Mg3YSc3 (P63/m)

The starting structure is a calculated one from the Alexandria database (agm005950915).

Our DFT code relaxed the cell in r2SCAN, with our DFT code's soft PAW datasets, plane waves to 500 eV, Gaussian smearing of 0.1 eV. That geometry also served for the hybrid HSE06 (our DFT code). A copy was also relaxed with PBEsol (our DFT code) and the machine-learned potential PET-OMAD-S.

Computing times, on virtual CPUs of a shared AMD EPYC server
Method | k-points | One run
r2SCAN (our DFT code) | 4×4×6 | 68 s on 1 CPU
r2SCAN (VASP) | 4×4×6 | not given
PBEsol (our DFT code) | 4×4×6 | 32 s on 1 CPU
OFR2 (VASP) | 4×4×6 | not given
r2SCAN+D3(BJ)-ATM (our DFT code) | 4×4×6 | 50 s on 1 CPU
HSE06 (our DFT code) | 4×4×6 | 73 s on 8 CPUs
HSE03 (our DFT code) | 4×4×6 | 65 s on 8 CPUs
PET-OMAD-S | n/a | under 1 s on 1 CPU
One run is the wall time to compute the 14-atom cell from scratch, at fixed geometry with those k-points, plus any analysis of its bands, orbitals and charges, which differs between methods.

HSE06 tends to make a metal's bands too wide and its moments too large, so a GGA is often nearer to measurement. The density of states is a broadened average over interpolated bands, and can be 20% or more from the value at the Fermi level itself.

Hexagonal, P63/m (No. 176), with a = 8.804 Å, c = 5.258 Å
Mg 6h (0.6180, 0.0864, 1/4)
Sc 6h (0.0263, 0.2267, 1/4)
Y 2c (1/3, 2/3, 1/4)

Property | Method and value
Formation energy (eV/atom) | r2SCAN gives 0.001, PBEsol gives 0.014, PET-OMAD-S gives −0.008
Volume per atom (Å³) | r2SCAN gives 25.21, PBEsol gives 24.27, PET-OMAD-S gives 24.13
Bulk modulus (GPa) | PBEsol gives 46, PET-OMAD-S gives 43
Density of states within 0.4 eV of E_F (states/eV per atom) | r2SCAN gives 1.30, HSE06 gives 1.01, PBEsol gives 1.41
Shear modulus (GPa) | PBEsol gives 15, PET-OMAD-S gives 26
Debye temperature from elasticity (K) | PBEsol gives 262, PET-OMAD-S gives 338
Highest phonon at Γ (cm⁻¹) | PBEsol gives 230, PET-OMAD-S gives 238

It has no band gap in r2SCAN. It has none in HSE06 or HSE03 either.

At 0 K, PBEsol finds no imaginary vibration at the zone centre.